Relaxed structures: BaCaTaNbO6

A uniaxial stress strained BaCaTaNbO6 along [001]. Positive strain is tensile. The atoms and the rest of the lattice relaxed, so that the only stress is the imposed one.

BaCaTaNbO6 (F-43m), unstable to distortion according to a learned potential, relaxed in SOGGA (VASP):
{"group": "F-43m", "cell": {"a": 8.047}, "sites": [["Ba", "4c", 0.25, 0.25, 0.25], ["Ca", "4d", 0.25, 0.25, 0.75], ["Nb", "4b", 0, 0, 0.5], ["O", "24f", 0, 0, 0.249], ["Ta", "4a", 0, 0, 0]]}

BaCaTaNbO6 (F-43m), unstable to distortion according to a learned potential, relaxed in optB88-vdW (VASP):
{"group": "F-43m", "cell": {"a": 8.16}, "sites": [["Ba", "4c", 0.25, 0.25, 0.25], ["Ca", "4d", 0.25, 0.25, 0.75], ["Nb", "4b", 0, 0, 0.5], ["O", "24f", 0, 0, 0.2471], ["Ta", "4a", 0, 0, 0]]}

BaCaTaNbO6 (F-43m), unstable to distortion according to a learned potential, relaxed in r2SCAN+SOC (our DFT code):
{"group": "F-43m", "cell": {"a": 8.099}, "sites": [["Ba", "4d", 0.25, 0.25, 0.75], ["Ca", "4c", 0.25, 0.25, 0.25], ["Nb", "4b", 0, 0, 0.5], ["O", "24f", 0, 0, 0.248], ["Ta", "4a", 0, 0, 0]]}

BaCaTaNbO6 (F-43m), unstable to distortion according to a learned potential, relaxed in HSE06 (our DFT code):
{"group": "F-43m", "cell": {"a": 8.074}, "sites": [["Ba", "4d", 0.25, 0.25, 0.75], ["Ca", "4c", 0.25, 0.25, 0.25], ["Nb", "4b", 0, 0, 0.5], ["O", "24f", 0, 0, 0.2484], ["Ta", "4a", 0, 0, 0]]}

BaCaTaNbO6 (F-43m), unstable to distortion according to a learned potential, relaxed in HISS+SOC (our DFT code):
{"group": "F-43m", "cell": {"a": 8.054}, "sites": [["Ba", "4c", 0.25, 0.25, 0.25], ["Ca", "4d", 0.25, 0.25, 0.75], ["Nb", "4b", 0, 0, 0.5], ["O", "24f", 0, 0, 0.2481], ["Ta", "4a", 0, 0, 0]]}

BaCaTaNbO6 (F-43m), +1% uniaxial strain along [001], relaxed in r2SCAN (our DFT code):
{"group": "I-4m2", "cell": {"a": 5.715, "c": 8.181}, "sites": [["Ba", "2d", 0, 0.5, 0.75], ["Ca", "2c", 0, 0.5, 0.25], ["Nb", "2b", 0, 0, 0.5], ["O", "4e", 0, 0, 0.2477], ["O", "8g", 0.2481, 0.2481, 0], ["Ta", "2a", 0, 0, 0]]}

BaCaTaNbO6 (F-43m), +1% uniaxial strain along [001], relaxed in PBEsol (GPAW):
{"group": "I-4m2", "cell": {"a": 5.692, "c": 8.147}, "sites": [["Ba", "2d", 0, 0.5, 0.75], ["Ca", "2c", 0, 0.5, 0.25], ["Nb", "2b", 0, 0, 0.5], ["O", "4e", 0, 0, 0.2489], ["O", "8g", 0.2492, 0.2492, 0], ["Ta", "2a", 0, 0, 0]]}

BaCaTaNbO6 (F-43m), +1% uniaxial strain along [001], relaxed in SOGGA (VASP):
{"group": "I-4m2", "cell": {"a": 5.679, "c": 8.127}, "sites": [["Ba", "2d", 0, 0.5, 0.75], ["Ca", "2c", 0, 0.5, 0.25], ["Nb", "2b", 0, 0, 0.5], ["O", "4e", 0, 0, 0.2487], ["O", "8g", 0.249, 0.249, 0], ["Ta", "2a", 0, 0, 0]]}

BaCaTaNbO6 (F-43m), +1% uniaxial strain along [001], relaxed in optB88-vdW (VASP):
{"group": "I-4m2", "cell": {"a": 5.758, "c": 8.242}, "sites": [["Ba", "2d", 0, 0.5, 0.75], ["Ca", "2c", 0, 0.5, 0.25], ["Nb", "2b", 0, 0, 0.5], ["O", "4e", 0, 0, 0.2469], ["O", "8g", 0.2472, 0.2472, 0], ["Ta", "2a", 0, 0, 0]]}

BaCaTaNbO6 (F-43m), +1% uniaxial strain along [001], relaxed in r2SCAN+SOC (our DFT code):
{"group": "I-4m2", "cell": {"a": 5.715, "c": 8.18}, "sites": [["Ba", "2d", 0, 0.5, 0.75], ["Ca", "2c", 0, 0.5, 0.25], ["Nb", "2b", 0, 0, 0.5], ["O", "4e", 0, 0, 0.2477], ["O", "8g", 0.248, 0.248, 0], ["Ta", "2a", 0, 0, 0]]}

BaCaTaNbO6 (F-43m), +1% uniaxial strain along [001], relaxed in HSE06 (our DFT code):
{"group": "I-4m2", "cell": {"a": 5.697, "c": 8.155}, "sites": [["Ba", "2d", 0, 0.5, 0.75], ["Ca", "2c", 0, 0.5, 0.25], ["Nb", "2b", 0, 0, 0.5], ["O", "4e", 0, 0, 0.2481], ["O", "8g", 0.2485, 0.2485, 0], ["Ta", "2a", 0, 0, 0]]}

BaCaTaNbO6 (F-43m), +1% uniaxial strain along [001], relaxed in HISS+SOC (our DFT code):
{"group": "I-4m2", "cell": {"a": 5.682, "c": 8.135}, "sites": [["Ba", "2d", 0, 0.5, 0.75], ["Ca", "2c", 0, 0.5, 0.25], ["Nb", "2b", 0, 0, 0.5], ["O", "4e", 0, 0, 0.2477], ["O", "8g", 0.2482, 0.2482, 0], ["Ta", "2a", 0, 0, 0]]}

BaCaTaNbO6 (F-43m), +2% uniaxial strain along [001], relaxed in r2SCAN (our DFT code):
{"group": "I-4m2", "cell": {"a": 5.703, "c": 8.262}, "sites": [["Ba", "2d", 0, 0.5, 0.75], ["Ca", "2c", 0, 0.5, 0.25], ["Nb", "2b", 0, 0, 0.5], ["O", "4e", 0, 0, 0.2474], ["O", "8g", 0.2481, 0.2481, 0], ["Ta", "2a", 0, 0, 0]]}

BaCaTaNbO6 (F-43m), +2% uniaxial strain along [001], relaxed in PBEsol (GPAW):
{"group": "I-4m2", "cell": {"a": 5.681, "c": 8.227}, "sites": [["Ba", "2d", 0, 0.5, 0.75], ["Ca", "2c", 0, 0.5, 0.25], ["Nb", "2b", 0, 0, 0.5], ["O", "4e", 0, 0, 0.2487], ["O", "8g", 0.2492, 0.2492, 0], ["Ta", "2a", 0, 0, 0]]}

BaCaTaNbO6 (F-43m), +2% uniaxial strain along [001], relaxed in SOGGA (VASP):
{"group": "I-4m2", "cell": {"a": 5.668, "c": 8.208}, "sites": [["Ba", "2d", 0, 0.5, 0.75], ["Ca", "2c", 0, 0.5, 0.25], ["Nb", "2b", 0, 0, 0.5], ["O", "4e", 0, 0, 0.2485], ["O", "8g", 0.249, 0.249, 0], ["Ta", "2a", 0, 0, 0]]}

BaCaTaNbO6 (F-43m), +2% uniaxial strain along [001], relaxed in optB88-vdW (VASP):
{"group": "I-4m2", "cell": {"a": 5.746, "c": 8.323}, "sites": [["Ba", "2d", 0, 0.5, 0.75], ["Ca", "2c", 0, 0.5, 0.25], ["Nb", "2b", 0, 0, 0.5], ["O", "4e", 0, 0, 0.2466], ["O", "8g", 0.2472, 0.2472, 0], ["Ta", "2a", 0, 0, 0]]}

BaCaTaNbO6 (F-43m), +2% uniaxial strain along [001], relaxed in r2SCAN+SOC (our DFT code):
{"group": "I-4m2", "cell": {"a": 5.703, "c": 8.261}, "sites": [["Ba", "2d", 0, 0.5, 0.75], ["Ca", "2c", 0, 0.5, 0.25], ["Nb", "2b", 0, 0, 0.5], ["O", "4e", 0, 0, 0.2474], ["O", "8g", 0.2481, 0.2481, 0], ["Ta", "2a", 0, 0, 0]]}

BaCaTaNbO6 (F-43m), +2% uniaxial strain along [001], relaxed in HSE06 (our DFT code):
{"group": "I-4m2", "cell": {"a": 5.685, "c": 8.236}, "sites": [["Ba", "2d", 0, 0.5, 0.75], ["Ca", "2c", 0, 0.5, 0.25], ["Nb", "2b", 0, 0, 0.5], ["O", "4e", 0, 0, 0.2478], ["O", "8g", 0.2485, 0.2485, 0], ["Ta", "2a", 0, 0, 0]]}

BaCaTaNbO6 (F-43m), +2% uniaxial strain along [001], relaxed in HISS+SOC (our DFT code):
{"group": "I-4m2", "cell": {"a": 5.669, "c": 8.216}, "sites": [["Ba", "2d", 0, 0.5, 0.75], ["Ca", "2c", 0, 0.5, 0.25], ["Nb", "2b", 0, 0, 0.5], ["O", "4e", 0, 0, 0.2473], ["O", "8g", 0.2483, 0.2483, 0], ["Ta", "2a", 0, 0, 0]]}

BaCaTaNbO6 (F-43m), +3% uniaxial strain along [001], relaxed in r2SCAN (our DFT code):
{"group": "I-4m2", "cell": {"a": 5.692, "c": 8.343}, "sites": [["Ba", "2d", 0, 0.5, 0.75], ["Ca", "2c", 0, 0.5, 0.25], ["Nb", "2b", 0, 0, 0.5], ["O", "4e", 0, 0, 0.2471], ["O", "8g", 0.2481, 0.2481, 0], ["Ta", "2a", 0, 0, 0]]}

BaCaTaNbO6 (F-43m), +3% uniaxial strain along [001], relaxed in PBEsol (GPAW):
{"group": "I-4m2", "cell": {"a": 5.671, "c": 8.308}, "sites": [["Ba", "2d", 0, 0.5, 0.75], ["Ca", "2c", 0, 0.5, 0.25], ["Nb", "2b", 0, 0, 0.5], ["O", "4e", 0, 0, 0.2484], ["O", "8g", 0.2493, 0.2493, 0], ["Ta", "2a", 0, 0, 0]]}

BaCaTaNbO6 (F-43m), +3% uniaxial strain along [001], relaxed in SOGGA (VASP):
{"group": "I-4m2", "cell": {"a": 5.657, "c": 8.288}, "sites": [["Ba", "2d", 0, 0.5, 0.75], ["Ca", "2c", 0, 0.5, 0.25], ["Nb", "2b", 0, 0, 0.5], ["O", "4e", 0, 0, 0.2482], ["O", "8g", 0.2491, 0.2491, 0], ["Ta", "2a", 0, 0, 0]]}

BaCaTaNbO6 (F-43m), +3% uniaxial strain along [001], relaxed in optB88-vdW (VASP):
{"group": "I-4m2", "cell": {"a": 5.735, "c": 8.405}, "sites": [["Ba", "2d", 0, 0.5, 0.75], ["Ca", "2c", 0, 0.5, 0.25], ["Nb", "2b", 0, 0, 0.5], ["O", "4e", 0, 0, 0.2463], ["O", "8g", 0.2472, 0.2472, 0], ["Ta", "2a", 0, 0, 0]]}

BaCaTaNbO6 (F-43m), +3% uniaxial strain along [001], relaxed in r2SCAN+SOC (our DFT code):
{"group": "I-4m2", "cell": {"a": 5.692, "c": 8.342}, "sites": [["Ba", "2d", 0, 0.5, 0.75], ["Ca", "2c", 0, 0.5, 0.25], ["Nb", "2b", 0, 0, 0.5], ["O", "4e", 0, 0, 0.2471], ["O", "8g", 0.2481, 0.2481, 0], ["Ta", "2a", 0, 0, 0]]}

BaCaTaNbO6 (F-43m), +3% uniaxial strain along [001], relaxed in HSE06 (our DFT code):
{"group": "I-4m2", "cell": {"a": 5.673, "c": 8.317}, "sites": [["Ba", "2d", 0, 0.5, 0.75], ["Ca", "2c", 0, 0.5, 0.25], ["Nb", "2b", 0, 0, 0.5], ["O", "4e", 0, 0, 0.2475], ["O", "8g", 0.2486, 0.2486, 0], ["Ta", "2a", 0, 0, 0]]}

BaCaTaNbO6 (F-43m), +3% uniaxial strain along [001], relaxed in HISS+SOC (our DFT code):
{"group": "I-4m2", "cell": {"a": 5.658, "c": 8.296}, "sites": [["Ba", "2d", 0, 0.5, 0.75], ["Ca", "2c", 0, 0.5, 0.25], ["Nb", "2b", 0, 0, 0.5], ["O", "4e", 0, 0, 0.2469], ["O", "8g", 0.2482, 0.2482, 0], ["Ta", "2a", 0, 0, 0]]}

BaCaTaNbO6 (F-43m), +3% uniaxial strain along [001], other dimensions held, relaxed in r2SCAN (our DFT code):
{"group": "I-4m2", "cell": {"a": 5.727, "c": 8.343}, "sites": [["Ba", "2d", 0, 0.5, 0.75], ["Ca", "2c", 0, 0.5, 0.25], ["Nb", "2b", 0, 0, 0.5], ["O", "4e", 0, 0, 0.247], ["O", "8g", 0.248, 0.248, 0], ["Ta", "2a", 0, 0, 0]]}

BaCaTaNbO6 (F-43m), +3% uniaxial strain along [001], other dimensions held, relaxed in PBEsol (GPAW):
{"group": "I-4m2", "cell": {"a": 5.704, "c": 8.308}, "sites": [["Ba", "2d", 0, 0.5, 0.75], ["Ca", "2c", 0, 0.5, 0.25], ["Nb", "2b", 0, 0, 0.5], ["O", "4e", 0, 0, 0.2484], ["O", "8g", 0.2491, 0.2491, 0], ["Ta", "2a", 0, 0, 0]]}

BaCaTaNbO6 (F-43m), +3% uniaxial strain along [001], other dimensions held, relaxed in SOGGA (VASP):
{"group": "I-4m2", "cell": {"a": 5.69, "c": 8.288}, "sites": [["Ba", "2d", 0, 0.5, 0.75], ["Ca", "2c", 0, 0.5, 0.25], ["Nb", "2b", 0, 0, 0.5], ["O", "4e", 0, 0, 0.2482], ["O", "8g", 0.2489, 0.2489, 0], ["Ta", "2a", 0, 0, 0]]}

BaCaTaNbO6 (F-43m), +3% uniaxial strain along [001], other dimensions held, relaxed in optB88-vdW (VASP):
{"group": "I-4m2", "cell": {"a": 5.77, "c": 8.405}, "sites": [["Ba", "2d", 0, 0.5, 0.75], ["Ca", "2c", 0, 0.5, 0.25], ["Nb", "2b", 0, 0, 0.5], ["O", "4e", 0, 0, 0.2462], ["O", "8g", 0.2471, 0.2471, 0], ["Ta", "2a", 0, 0, 0]]}

BaCaTaNbO6 (F-43m), +3% uniaxial strain along [001], other dimensions held, relaxed in r2SCAN+SOC (our DFT code):
{"group": "I-4m2", "cell": {"a": 5.727, "c": 8.342}, "sites": [["Ba", "2d", 0, 0.5, 0.75], ["Ca", "2c", 0, 0.5, 0.25], ["Nb", "2b", 0, 0, 0.5], ["O", "4e", 0, 0, 0.247], ["O", "8g", 0.2479, 0.2479, 0], ["Ta", "2a", 0, 0, 0]]}

BaCaTaNbO6 (F-43m), +3% uniaxial strain along [001], other dimensions held, relaxed in HSE06 (our DFT code):
{"group": "I-4m2", "cell": {"a": 5.71, "c": 8.317}, "sites": [["Ba", "2d", 0, 0.5, 0.75], ["Ca", "2c", 0, 0.5, 0.25], ["Nb", "2b", 0, 0, 0.5], ["O", "4e", 0, 0, 0.2474], ["O", "8g", 0.2484, 0.2484, 0], ["Ta", "2a", 0, 0, 0]]}

BaCaTaNbO6 (F-43m), +3% uniaxial strain along [001], other dimensions held, relaxed in HISS+SOC (our DFT code):
{"group": "I-4m2", "cell": {"a": 5.695, "c": 8.296}, "sites": [["Ba", "2d", 0, 0.5, 0.75], ["Ca", "2c", 0, 0.5, 0.25], ["Nb", "2b", 0, 0, 0.5], ["O", "4e", 0, 0, 0.2465], ["O", "8g", 0.2479, 0.2479, 0], ["Ta", "2a", 0, 0, 0]]}
